Relaxed structures: HfSiC2

In HfSiC2, every Hf atom was replaced by Ti or Zr. Each began in the structure of HfSiC2, and the atoms and the lattice relaxed within its symmetry.

TiSiC2 (P3m1), relaxed in PBE (VASP):
{"group": "P3m1", "cell": {"a": 3.197, "c": 16.014}, "sites": [["C", "1a", 0, 0, 0.2863], ["C", "1a", 0, 0, 0.9736], ["C", "1b", "1/3", "2/3", 0.13], ["C", "1b", "1/3", "2/3", 0.6198], ["C", "1c", "2/3", "1/3", 0.4431], ["C", "1c", "2/3", "1/3", 0.7965], ["Si", "1a", 0, 0, 0.1671], ["Si", "1b", "1/3", "2/3", 0.0096], ["Si", "1c", "2/3", "1/3", 0.3247], ["Ti", "1a", 0, 0, 0.8431], ["Ti", "1b", "1/3", "2/3", 0.4923], ["Ti", "1c", "2/3", "1/3", 0.6679]]}

ZrSiC2 (P3m1), relaxed in PBE (VASP):
{"group": "P3m1", "cell": {"a": 3.323, "c": 16.875}, "sites": [["C", "1a", 0, 0, 0.2812], ["C", "1a", 0, 0, 0.9867], ["C", "1b", "1/3", "2/3", 0.1342], ["C", "1b", "1/3", "2/3", 0.6139], ["C", "1c", "2/3", "1/3", 0.4287], ["C", "1c", "2/3", "1/3", 0.8001], ["Si", "1a", 0, 0, 0.168], ["Si", "1b", "1/3", "2/3", 0.0199], ["Si", "1c", "2/3", "1/3", 0.3168], ["Zr", "1a", 0, 0, 0.8524], ["Zr", "1b", "1/3", "2/3", 0.4831], ["Zr", "1c", "2/3", "1/3", 0.6688]]}

TiSiC2 (P3m1), held on the lattice of HfSiC2, relaxed in PBE (VASP):
{"group": "P3m1", "cell": {"a": 3.314, "c": 16.705}, "sites": [["C", "1a", 0, 0, 0.2866], ["C", "1a", 0, 0, 0.9732], ["C", "1b", "1/3", "2/3", 0.1304], ["C", "1b", "1/3", "2/3", 0.6198], ["C", "1c", "2/3", "1/3", 0.4435], ["C", "1c", "2/3", "1/3", 0.7962], ["Si", "1a", 0, 0, 0.1678], ["Si", "1b", "1/3", "2/3", 0.0101], ["Si", "1c", "2/3", "1/3", 0.3254], ["Ti", "1a", 0, 0, 0.842], ["Ti", "1b", "1/3", "2/3", 0.4918], ["Ti", "1c", "2/3", "1/3", 0.667]]}
